VWNbC3 (Imm2)

This crystal was modelled from VTaNbC3 (Imm2; itself made from TaC by substitution) by replacing Ta by W.

We optimised the atoms and lattice with plane-wave r2SCAN in our DFT code, keeping the symmetry. For comparison we relaxed it with PBEsol (our DFT code).

Computing times, on virtual CPUs of a shared AMD EPYC server
Method | k-points | One run
r2SCAN (our DFT code) | 12×12×12 | 1.8 min on 1 CPU
PBEsol (our DFT code) | 12×12×12 | 74 s on 1 CPU
OFR2 (VASP) | 12×12×12 | not given
r2SCAN (our DFT code, second run) | 12×12×12 | 62 s on 1 CPU
HSE06 (our DFT code) | 10×10×10 | 62 s on 6 CPUs
HISS+SOC (our DFT code) | 10×10×10 | 6.1 min on 16 CPUs
One run is the wall time to compute the 6-atom cell from scratch, at fixed geometry with those k-points, plus any analysis of its bands, orbitals and charges, which differs between methods.

The formation energy's elemental references include diamond-cubic C. The plasma energy is the unscreened one, from the bands' slopes on the Fermi surface, which was sampled on a fine grid of its own, and not on the k-mesh. It is not the plasmon's energy, which is shifted by transitions between bands. Among metals that have been measured, Drude fits to optical data mostly come within 10% of such values for simple and noble metals. They are up to about 40% lower for transition metals and their compounds, and lower still for strongly correlated ones. The mean over directions is a root mean square. Spin-orbit coupling can matter with W: in tests on metals with 5d elements, it lowered the plasma energy by 5% typically and 17% at most. The product ρλ of resistivity and mean free path follows from the Fermi surface alone, which was sampled on a fine grid of its own, and not on the k-mesh. It assumes one mean free path λ for all electrons, and gives neither ρ nor λ by itself. The smaller it is, the less resistivity a thin film's or wire's surfaces add. As a guide to real films it is rough: among metals that have been measured, fits to resistivity against thickness match it for some, and are larger for most, at times tenfold. The mean over directions is a harmonic one. Spin-orbit coupling can matter with W: in tests on W and Pt, it raised ρλ by 10 to 25%.

Formation energy (eV/atom): r2SCAN gives −0.358, PBEsol gives −0.335
Volume per atom (Å³): r2SCAN gives 10.22, PBEsol gives 10.03
Drude plasma energy (mean over directions), in eV: r2SCAN gives 6.72, PBEsol gives 6.76
Resistivity times mean free path, ρλ (mean over directions), in 10⁻¹⁶ Ω m²: r2SCAN gives 6.66, PBEsol gives 6.58

It has no band gap in r2SCAN, and the states at the Fermi level are mainly V d and W d. It has none in HSE06 or HISS+SOC either.

At 0 K, PBEsol finds an imaginary vibration in a supercell of 384 atoms, which may only come from too few k-points.

The crystal is orthorhombic, Imm2 (No. 44), with a = 3.066 Å, b = 4.346 Å, c = 9.205 Å. Its sites are C 2b (0, 1/2, 0.329), 2b (1/2, 0, 0.496), 2b (1/2, 0, 0.175); V 2a (0, 0, 0.334); Nb 2a (0, 0, 0.999); W 2a (0, 0, 0.667).